Crystal record: RuZr2N (Immm)

RuZr2N was derived from HfZr2N (Immm) by replacing Hf by Ti, then replacing Ti by Ru.

Structure relaxed by r2SCAN in the program VASP. Relaxed separately: PBEsol (GPAW) and the machine-learned potential MACE-MPA-0.

Computing times, on virtual CPUs of a shared Intel Xeon server
Method | k-points | One run
r2SCAN (VASP) | 11×11×11 | not given
r2SCAN (GPAW) | 11×11×11 | 11 min on 8 CPUs
PBEsol (GPAW) | 11×11×11 | 5 min on 8 CPUs
rMS-RPBEl (VASP) | 11×11×11 | not given
rSCAN (VASP) | 11×11×11 | not given
MACE-MPA-0 | n/a | under 1 s on 1 CPU
PBEsol+DMFT (w2dynamics) | 12×12×12 | not given
One run is the wall time to compute the 4-atom cell from scratch, at fixed geometry with those k-points, plus any analysis of its bands, orbitals and charges, which differs between methods. DMFT's k-points and times are for primitive cells, which can have fewer atoms, and one run covers its bands and all the iterations of its loop.

A machine-learned potential finds that this structure, once disturbed, distorts and gains at least 21 meV per atom. The Fermi velocity is from interpolated bands, which at times puts it 10 to 20% too low. The density of states is a broadened average over interpolated bands, and can be 20% or more from the value at the Fermi level itself.

data_RuZr2N
_symmetry_space_group_name_H-M 'Immm'
_symmetry_Int_Tables_number 71
_cell_length_a 3.224
_cell_length_b 4.045
_cell_length_c 10.005
_cell_angle_alpha 90
_cell_angle_beta 90
_cell_angle_gamma 90
loop_
_atom_site_label
_atom_site_fract_x
_atom_site_fract_y
_atom_site_fract_z
N1 0 0.5 0
Zr1 0 0 0.3504
Ru1 0 0 0

At 0 K, MACE-MPA-0 finds it unstable, with imaginary vibration at the zone centre (down to 67i cm⁻¹).

Property | r2SCAN | PBEsol | MACE-MPA-0
Formation energy (eV/atom) | −0.716 | −0.708 | −0.683
Volume per atom (Å³) | 16.31 | 15.74 | 16.32
Bulk modulus (GPa) | n/a | n/a | 146
Density of states at E_F (states/eV per atom) | 0.91 | 0.95 | n/a
Mean Fermi velocity (10⁵ m/s) | 2.6 | 2.6 | n/a

It has no band gap in r2SCAN, and the states at the Fermi level are mainly Zr d and Ru d. Dynamical mean-field theory (PBEsol+DMFT in w2dynamics; U = 4.8 eV and J = 0.62 eV on Ru d; a static U of 6 eV on N p) describes the paramagnet at 600 K. Such results depend on U and J, and some true Mott insulators stay metals. The paramagnet is a Fermi liquid. It has a mass enhancement of 1.1 and no large unscreened d moment.